Relaxed structures: FeVO4

One point defect at a time was put into FeVO4: V vacancy; Fe vacancy. The perfect cell has 24 atoms. Its lattice was held, and the atoms relaxed.

FeVO4 (Imma), spin-polarized, relaxed in PBEsol:
{"group": "Imma", "cell": {"a": 5.865, "b": 6.163, "c": 6.625}, "sites": [["Fe", "4d", 0.25, 0.25, 0.75], ["O", "8h", 0, 0.0439, 0.7699], ["O", "8i", 0.2299, 0.25, 0.4457], ["V", "4e", 0, 0.25, 0.2875]]}

A neutral V vacancy in FeVO4 (Imma), 24-atom cell, spin-polarized, relaxed in PBEsol:
23
Lattice="-5.8651 0 0 0 -6.1629 0 0 0 6.6251" pbc="T T T"
O -4.324 -1.541 0.395
O -1.541 -1.541 0.395
V -2.932 -1.541 1.394
O 0 -5.815 1.616
O 0 -3.429 1.616
O -2.933 -5.844 1.682
O -2.933 -3.4 1.682
Fe -4.391 -4.622 1.795
Fe -1.476 -4.622 1.795
V 0 -1.541 1.902
O -4.485 -1.541 2.895
O -1.381 -1.541 2.895
O -4.327 -4.622 3.442
O -1.537 -4.622 3.443
O -2.932 -2.73 4.912
O -2.932 -0.352 4.912
O 0 -2.649 5
Fe -4.464 -1.541 4.973
Fe -1.401 -1.541 4.973
O 0 -0.432 5
V -2.932 -4.622 5.313
O -4.197 -4.622 6.375
O -1.668 -4.622 6.377

A neutral Fe vacancy in FeVO4 (Imma), 24-atom cell, spin-polarized, relaxed in PBEsol:
23
Lattice="-5.8651 0 0 0 -6.1629 0 0 0 6.6251" pbc="T T T"
O -1.613 -1.514 0.249
O -4.334 -1.543 0.344
O -0.23 -5.914 1.522
V -3.046 -1.612 1.473
Fe -1.468 -4.725 1.634
O -0.225 -3.288 1.558
O -2.714 -5.929 1.741
O -2.743 -3.271 1.713
V -0.08 -1.619 1.922
O -4.475 -1.526 2.923
O -1.286 -1.529 3.142
O -1.344 -4.61 3.682
O -4.476 -4.606 3.816
V 0 -4.609 4.724
O -2.962 -2.701 4.92
O -2.964 -0.352 4.921
Fe -4.406 -1.529 4.975
O -5.858 -2.706 5.069
Fe -1.475 -1.523 5.077
O -5.854 -0.347 5.071
V -3.028 -4.608 5.262
O -1.57 -4.608 6.207
O -4.313 -4.608 6.257

A neutral Fe vacancy in FeVO4 (Imma), 24-atom cell, spin-polarized, relaxed in r2SCAN (doubtful):
23
Lattice="-6.0061 0 0 0 -6.116 0 0 0 6.7497" pbc="T T T"
O -4.382 -1.544 0.365
O -1.638 -1.476 0.409
V -3.163 -1.626 1.504
O -0.268 -5.802 1.565
O -0.25 -3.279 1.59
Fe -1.537 -4.695 1.719
O -2.854 -3.254 1.794
O -2.793 -5.833 1.857
V -0.149 -1.629 1.961
O -4.604 -1.482 2.895
O -1.284 -1.519 3.169
O -4.613 -4.579 3.74
O -1.323 -4.591 3.683
V -5.905 -4.578 4.677
O -3.088 -2.747 4.962
Fe -4.49 -1.52 4.98
O -3.093 -0.297 4.963
O -5.891 -2.751 5.153
O -5.881 -0.291 5.166
Fe -1.484 -1.508 5.275
V -3.083 -4.577 5.436
O -4.421 -4.579 6.323
O -1.73 -4.592 6.491
